Relaxed structures: MgHfAl2

One point defect at a time was put into MgHfAl2: Mg vacancy; Al vacancy; Mg-on-Hf antisite. The perfect cell has 32 atoms. Its lattice was held, and the atoms relaxed.

MgHfAl2 (P4/mmm), relaxed in PBEsol:
{"group": "P4/mmm", "cell": {"a": 4.182, "c": 4.06}, "sites": [["Al", "2e", 0, 0.5, 0.5], ["Hf", "1c", 0.5, 0.5, 0], ["Mg", "1a", 0, 0, 0]]}

MgHfAl2 (P4/mmm), relaxed in r2SCAN+rVV10+SOC:
{"group": "P4/mmm", "cell": {"a": 4.184, "c": 4.066}, "sites": [["Al", "2e", 0, 0.5, 0.5], ["Hf", "1c", 0.5, 0.5, 0], ["Mg", "1a", 0, 0, 0]]}

A neutral Mg vacancy in MgHfAl2 (P4/mmm), 32-atom cell, relaxed in r2SCAN:
{"group": "I4/mmm", "cell": {"a": 8.389, "c": 16.301}, "sites": [["Al", "16n", 0, 0.2447, 0.1233], ["Al", "16n", 0, 0.2505, 0.3755], ["Hf", "8f", 0.25, 0.25, 0.25], ["Hf", "8h", 0.2477, 0.2477, 0], ["Mg", "2b", 0, 0, 0.5], ["Mg", "4c", 0, 0.5, 0], ["Mg", "4d", 0, 0.5, 0.25], ["Mg", "4e", 0, 0, 0.2512]]}

A neutral Mg vacancy in MgHfAl2 (P4/mmm), 32-atom cell, relaxed in PBEsol:
{"group": "I4/mmm", "cell": {"a": 8.364, "c": 16.239}, "sites": [["Al", "16n", 0, 0.2438, 0.1229], ["Al", "16n", 0, 0.2507, 0.3755], ["Hf", "8f", 0.25, 0.25, 0.25], ["Hf", "8h", 0.2479, 0.2479, 0], ["Mg", "2b", 0, 0, 0.5], ["Mg", "4c", 0, 0.5, 0], ["Mg", "4d", 0, 0.5, 0.25], ["Mg", "4e", 0, 0, 0.2514]]}

A neutral Mg vacancy in MgHfAl2 (P4/mmm), 32-atom cell, relaxed in r2SCAN+rVV10+SOC:
{"group": "I4/mmm", "cell": {"a": 8.369, "c": 16.263}, "sites": [["Al", "16n", 0, 0.2446, 0.1233], ["Al", "16n", 0, 0.2505, 0.3755], ["Hf", "8f", 0.25, 0.25, 0.25], ["Hf", "8h", 0.2476, 0.2476, 0], ["Mg", "2b", 0, 0, 0.5], ["Mg", "4c", 0, 0.5, 0], ["Mg", "4d", 0, 0.5, 0.25], ["Mg", "4e", 0, 0, 0.2513]]}

A neutral Al vacancy in MgHfAl2 (P4/mmm), 32-atom cell, relaxed in r2SCAN:
{"group": "Immm", "cell": {"a": 8.389, "b": 8.389, "c": 16.301}, "sites": [["Al", "2b", 0, 0.5, 0.5], ["Al", "2c", 0, 0, 0.5], ["Al", "2d", 0, 0.5, 0], ["Al", "4i", 0, 0, 0.246], ["Al", "4j", 0, 0.5, 0.2522], ["Al", "8k", 0.25, 0.25, 0.25], ["Al", "8n", 0.2482, 0.2547, 0], ["Hf", "8l", 0, 0.2525, 0.3748], ["Hf", "8l", 0, 0.2604, 0.1262], ["Mg", "8m", 0.2407, 0, 0.1186], ["Mg", "8m", 0.2464, 0, 0.3734]]}

A neutral Al vacancy in MgHfAl2 (P4/mmm), 32-atom cell, relaxed in PBEsol:
{"group": "Immm", "cell": {"a": 8.364, "b": 8.364, "c": 16.239}, "sites": [["Al", "2b", 0, 0.5, 0.5], ["Al", "2c", 0, 0, 0.5], ["Al", "2d", 0, 0.5, 0], ["Al", "4i", 0, 0, 0.2463], ["Al", "4j", 0, 0.5, 0.2524], ["Al", "8k", 0.25, 0.25, 0.25], ["Al", "8n", 0.2477, 0.2545, 0], ["Hf", "8l", 0, 0.2527, 0.3749], ["Hf", "8l", 0, 0.2605, 0.1264], ["Mg", "8m", 0.2395, 0, 0.1182], ["Mg", "8m", 0.2464, 0, 0.3734]]}

A neutral Al vacancy in MgHfAl2 (P4/mmm), 32-atom cell, relaxed in r2SCAN+rVV10+SOC:
{"group": "Immm", "cell": {"a": 8.369, "b": 8.369, "c": 16.263}, "sites": [["Al", "2b", 0, 0.5, 0.5], ["Al", "2c", 0, 0, 0.5], ["Al", "2d", 0, 0.5, 0], ["Al", "4i", 0, 0, 0.2461], ["Al", "4j", 0, 0.5, 0.2522], ["Al", "8k", 0.25, 0.25, 0.25], ["Al", "8n", 0.2481, 0.2546, 0], ["Hf", "8l", 0, 0.2525, 0.3748], ["Hf", "8l", 0, 0.2601, 0.1261], ["Mg", "8m", 0.2407, 0, 0.1186], ["Mg", "8m", 0.2465, 0, 0.3734]]}

A neutral Mg-on-Hf antisite in MgHfAl2 (P4/mmm), 32-atom cell, relaxed in r2SCAN:
{"group": "I4/mmm", "cell": {"a": 8.389, "c": 16.301}, "sites": [["Al", "16n", 0, 0.2506, 0.3732], ["Al", "16n", 0, 0.2521, 0.1243], ["Hf", "2a", 0, 0, 0], ["Hf", "4c", 0, 0.5, 0], ["Hf", "4d", 0, 0.5, 0.25], ["Hf", "4e", 0, 0, 0.2467], ["Mg", "2b", 0, 0, 0.5], ["Mg", "8f", 0.25, 0.25, 0.25], ["Mg", "8h", 0.2472, 0.2472, 0.5]]}

A neutral Mg-on-Hf antisite in MgHfAl2 (P4/mmm), 32-atom cell, relaxed in PBEsol:
{"group": "I4/mmm", "cell": {"a": 8.364, "c": 16.239}, "sites": [["Al", "16n", 0, 0.2509, 0.3732], ["Al", "16n", 0, 0.252, 0.1243], ["Hf", "2a", 0, 0, 0], ["Hf", "4c", 0, 0.5, 0], ["Hf", "4d", 0, 0.5, 0.25], ["Hf", "4e", 0, 0, 0.2468], ["Mg", "2b", 0, 0, 0.5], ["Mg", "8f", 0.25, 0.25, 0.25], ["Mg", "8h", 0.2475, 0.2475, 0.5]]}

A neutral Mg-on-Hf antisite in MgHfAl2 (P4/mmm), 32-atom cell, relaxed in r2SCAN+rVV10+SOC:
{"group": "I4/mmm", "cell": {"a": 8.369, "c": 16.263}, "sites": [["Al", "16n", 0, 0.2505, 0.1268], ["Al", "16n", 0, 0.2522, 0.3758], ["Hf", "2b", 0, 0, 0.5], ["Hf", "4c", 0, 0.5, 0], ["Hf", "4d", 0, 0.5, 0.25], ["Hf", "4e", 0, 0, 0.2534], ["Mg", "2a", 0, 0, 0], ["Mg", "8f", 0.25, 0.25, 0.25], ["Mg", "8h", 0.2472, 0.2472, 0]]}
